Relaxed structures: TiHfCN

Biaxial strain was applied to TiHfCN in the (001) plane. Positive strain is tensile. Indices refer to the conventional cell of the ordered crystal (P4/mmm). The atoms and the rest of the lattice relaxed, so that the only stress is the imposed one.

TiHfCN (P4/mmm), -1% biaxial strain in the (001) plane, relaxed in PBE (VASP):
{"group": "P4/mmm", "cell": {"a": 3.151, "c": 4.426}, "sites": [["C", "1b", 0, 0, 0.5], ["Hf", "1d", 0.5, 0.5, 0.5], ["N", "1c", 0.5, 0.5, 0], ["Ti", "1a", 0, 0, 0]]}

TiHfCN (P4/mmm), +1% biaxial strain in the (001) plane, relaxed in PBE (VASP):
{"group": "P4/mmm", "cell": {"a": 3.214, "c": 4.393}, "sites": [["C", "1b", 0, 0, 0.5], ["Hf", "1d", 0.5, 0.5, 0.5], ["N", "1c", 0.5, 0.5, 0], ["Ti", "1a", 0, 0, 0]]}

TiHfCN (P4/mmm), +2% biaxial strain in the (001) plane, relaxed in PBE (VASP):
{"group": "P4/mmm", "cell": {"a": 3.246, "c": 4.376}, "sites": [["C", "1b", 0, 0, 0.5], ["Hf", "1d", 0.5, 0.5, 0.5], ["N", "1c", 0.5, 0.5, 0], ["Ti", "1a", 0, 0, 0]]}

TiHfCN (P4/mmm), +2% biaxial strain in the (001) plane, other dimensions held, relaxed in PBE (VASP):
{"group": "P4/mmm", "cell": {"a": 3.246, "c": 4.409}, "sites": [["C", "1b", 0, 0, 0.5], ["Hf", "1d", 0.5, 0.5, 0.5], ["N", "1c", 0.5, 0.5, 0], ["Ti", "1a", 0, 0, 0]]}
